Relaxed structures: CoRhAl2

Films of CoRhAl2 with (110) faces were cut to different thicknesses. Each has the bulk's composition, and bare surfaces. The in-plane lattice was held at the bulk's, and all atoms relaxed.

The (110) surface of CoRhAl2 (P4/mmm), 10.4 Å film, spin-polarized, relaxed in PBE:
20
Lattice="5.8287 0 0 0 4.1592 0 0 0 21.3184" pbc="T T F"
Al 1.394 2.08 6.437
Al 4.435 2.08 6.437
Rh 2.914 0 6.541
Co 0 0 6.619
Al 1.395 0 8.566
Al 4.434 0 8.566
Co 0 2.08 8.621
Rh 2.914 2.08 8.602
Co 0 0 10.659
Rh 2.914 0 10.659
Al 1.383 2.08 10.659
Al 4.445 2.08 10.659
Co 0 2.08 12.698
Rh 2.914 2.08 12.716
Al 1.395 0 12.752
Al 4.434 0 12.752
Co 0 0 14.7
Rh 2.914 0 14.778
Al 1.394 2.08 14.881
Al 4.435 2.08 14.881
